InGa4AlAs6 (Pmm2)

InGa4AlAs6 was built from InGa4AlP6 (Pmm2; itself made from GaP by substitution) by replacing P by As.

HSE06: hybrid DFT (VASP), gave the structure
r2SCAN: meta-GGA DFT (VASP), relaxed for itself
PET-MAD-S 1.6: machine-learned potential, relaxed for itself

Computing times, on virtual CPUs of a shared Intel Xeon server
Method | k-points | One run
HSE06 (VASP) | 3×3×1 | 4.6 min on 4 CPUs
r2SCAN (VASP) | 7×7×2 | 3.6 min on 4 CPUs
r2SCAN+D3(BJ) (VASP) | 7×7×2 | 16 min on 2 CPUs
HSEsol (VASP) | 4×4×1 | 4.7 min on 16 CPUs
PET-MAD-S 1.6 | n/a | under 1 s on 1 CPU
One run is the wall time to compute the 12-atom cell from scratch, at fixed geometry with those k-points, plus any analysis of its bands, orbitals and charges, which differs between methods. Semilocal runs correct the energies, forces and stresses of HSE06 (VASP) for a coarse k-mesh, and a single run's time leaves them out.

Optical values are for the mean permittivity over polarisations, from direct transitions, broadened by 0.1 eV or more, and lack excitons, local fields and phonons. They have a k-mesh of their own (10×10×4), which can leave them a few per cent off. For HSE06 they come from its own bands, often on a coarser mesh. The onset of absorption is not the band gap. In tests on known crystals, it was typically 23% too low in PBEsol and 8% too low in r2SCAN, but 9% too high with the hybrid HSE06. In tests on transparent crystals, the index at 589 nm was typically 11% too high in PBEsol and 6% too high in r2SCAN, and 3 or 4% off with the hybrid HSE06. The HSE06 k-mesh is coarse, which can put its gap about 0.1 eV off.

The crystal is orthorhombic (Pmm2). Its primitive cell in fractional coordinates:
a, b, c = 4.064, 4.061, 17.268 Å; α, β, γ = 90°, 90°, 90°
Al 0 0 0.6745
As 0.5 0 0.244
As 0 0.5 0.4061
As 0.5 0 0.5946
As 0 0.5 0.7557
As 0.5 0 0.9186
As 0 0.5 0.0813
Ga 0 0 0.9999
Ga 0.5 0.5 0.1626
Ga 0 0 0.3254
Ga 0.5 0.5 0.8373
In 0.5 0.5 0.5002

Al has 4 As at 2.46 to 2.47 Å; In has 4 As at 2.60 Å; Ga has 4 As at 2.46 to 2.47 Å.

Band gap (eV): HSE06 gives 1.34, r2SCAN gives 0.92
Formation energy (eV/atom): HSE06 gives −0.474, r2SCAN gives −0.465, PET-MAD-S 1.6 gives −0.452
Volume per atom (Å³): HSE06 gives 23.75, r2SCAN gives 23.67, PET-MAD-S 1.6 gives 23.73
Onset of strong absorption (10 per μm), in eV: HSE06 gives 2.55, r2SCAN gives 2.18
Reflectance at 589 nm (%): HSE06 gives 31.7, r2SCAN gives 35.8
Refractive index at 589 nm: HSE06 gives 3.57, r2SCAN gives 3.94

In HSE06 the gap is direct; the valence edge is mainly As p; the conduction edge is mainly As s and Ga s. LDA in the program GPAW disagrees on the band gap, giving 0.26 eV. PBEsol in the program VASP disagrees on the band gap, giving 0.40 eV.

At 0 K, PET-MAD-S 1.6 finds no imaginary vibration in a supercell of 48 atoms.